Relaxed structures: Ga2AlN3

Biaxial strain was applied to Ga2AlN3 in the (100) plane. Positive strain is tensile. Indices refer to the conventional cell of the ordered crystal (Cm). On the hexagonal axes of the simpler crystal in which Al and Ga aren't told apart, (100) is of the type {10-12}. The atoms and the rest of the lattice relaxed, so that the only stress is the imposed one.

Ga2AlN3 (Cm), relaxed in PBEsol+D3 (GPAW):
{"group": "Cm", "cell": {"a": 11.697, "b": 3.176, "c": 7.544, "beta": 105.14}, "sites": [["Al", "2a", 0.2778, 0.5, 0.5581], ["Al", "2a", 0.4426, 0, 0.8877], ["Ga", "2a", 0.055, 0, 0.6126], ["Ga", "2a", 0.1108, 0, 0.2229], ["Ga", "2a", 0.223, 0.5, 0.9416], ["Ga", "2a", 0.3886, 0, 0.2793], ["N", "2a", 0.0117, 0.5, 0.1449], ["N", "2a", 0.0662, 0.5, 0.7677], ["N", "2a", 0.1863, 0, 0.4909], ["N", "2a", 0.2369, 0, 0.0955], ["N", "2a", 0.3516, 0.5, 0.8146], ["N", "2a", 0.3995, 0.5, 0.4343]]}

Ga2AlN3 (Cm), -1.5% biaxial strain in the (100) plane, relaxed in PBE (VASP):
{"group": "Cm", "cell": {"a": 11.835, "b": 3.14, "c": 7.455, "beta": 104.65}, "sites": [["Al", "2a", 0.2778, 0.5, 0.5575], ["Al", "2a", 0.443, 0, 0.8877], ["Ga", "2a", 0.0545, 0, 0.6112], ["Ga", "2a", 0.1107, 0, 0.2222], ["Ga", "2a", 0.2224, 0.5, 0.9408], ["Ga", "2a", 0.388, 0, 0.2779], ["N", "2a", 0.012, 0.5, 0.1465], ["N", "2a", 0.0675, 0.5, 0.7686], ["N", "2a", 0.1852, 0, 0.4901], ["N", "2a", 0.2373, 0, 0.097], ["N", "2a", 0.3509, 0.5, 0.8154], ["N", "2a", 0.4007, 0.5, 0.435]]}

Ga2AlN3 (Cm), -3% biaxial strain in the (100) plane, relaxed in PBE (VASP):
{"group": "Cm", "cell": {"a": 11.945, "b": 3.092, "c": 7.342, "beta": 104.22}, "sites": [["Al", "2a", 0.278, 0.5, 0.5573], ["Al", "2a", 0.4432, 0, 0.8875], ["Ga", "2a", 0.0542, 0, 0.6095], ["Ga", "2a", 0.1109, 0, 0.2219], ["Ga", "2a", 0.2219, 0.5, 0.939], ["Ga", "2a", 0.3875, 0, 0.2762], ["N", "2a", 0.0119, 0.5, 0.1471], ["N", "2a", 0.0679, 0.5, 0.7702], ["N", "2a", 0.1851, 0, 0.4905], ["N", "2a", 0.2376, 0, 0.0984], ["N", "2a", 0.3508, 0.5, 0.8159], ["N", "2a", 0.4011, 0.5, 0.4367]]}

Ga2AlN3 (Cm), -4.5% biaxial strain in the (100) plane, relaxed in PBE (VASP):
{"group": "Cm", "cell": {"a": 12.064, "b": 3.044, "c": 7.228, "beta": 103.87}, "sites": [["Al", "2a", 0.2782, 0.5, 0.5569], ["Al", "2a", 0.4434, 0, 0.8871], ["Ga", "2a", 0.0539, 0, 0.6074], ["Ga", "2a", 0.111, 0, 0.2213], ["Ga", "2a", 0.2215, 0.5, 0.9368], ["Ga", "2a", 0.387, 0, 0.2743], ["N", "2a", 0.0118, 0.5, 0.1479], ["N", "2a", 0.0682, 0.5, 0.7719], ["N", "2a", 0.185, 0, 0.4912], ["N", "2a", 0.2377, 0, 0.1], ["N", "2a", 0.3508, 0.5, 0.8166], ["N", "2a", 0.4015, 0.5, 0.4384]]}

Ga2AlN3 (Cm), -4.5% biaxial strain in the (100) plane, relaxed in PBEsol+D3 (GPAW):
{"group": "Cm", "cell": {"a": 12.093, "b": 3.034, "c": 7.203, "beta": 103.84}, "sites": [["Al", "2a", 0.2786, 0.5, 0.5572], ["Al", "2a", 0.4432, 0, 0.8865], ["Ga", "2a", 0.0538, 0, 0.6063], ["Ga", "2a", 0.1111, 0, 0.2214], ["Ga", "2a", 0.2214, 0.5, 0.9346], ["Ga", "2a", 0.3869, 0, 0.2736], ["N", "2a", 0.0112, 0.5, 0.1466], ["N", "2a", 0.0675, 0.5, 0.7737], ["N", "2a", 0.1861, 0, 0.493], ["N", "2a", 0.2378, 0, 0.1006], ["N", "2a", 0.3514, 0.5, 0.8162], ["N", "2a", 0.401, 0.5, 0.4404]]}

Ga2AlN3 (Cm), -4.5% biaxial strain in the (100) plane, other dimensions held, relaxed in PBE (VASP):
{"group": "Cm", "cell": {"a": 11.696, "b": 3.044, "c": 7.228, "beta": 104.47}, "sites": [["Al", "2a", 0.2778, 0.5, 0.5572], ["Al", "2a", 0.4431, 0, 0.8875], ["Ga", "2a", 0.0542, 0, 0.6094], ["Ga", "2a", 0.111, 0, 0.2217], ["Ga", "2a", 0.2222, 0.5, 0.9386], ["Ga", "2a", 0.3877, 0, 0.2764], ["N", "2a", 0.0119, 0.5, 0.1474], ["N", "2a", 0.0678, 0.5, 0.7702], ["N", "2a", 0.1849, 0, 0.4907], ["N", "2a", 0.2375, 0, 0.0983], ["N", "2a", 0.3509, 0.5, 0.816], ["N", "2a", 0.4009, 0.5, 0.4367]]}
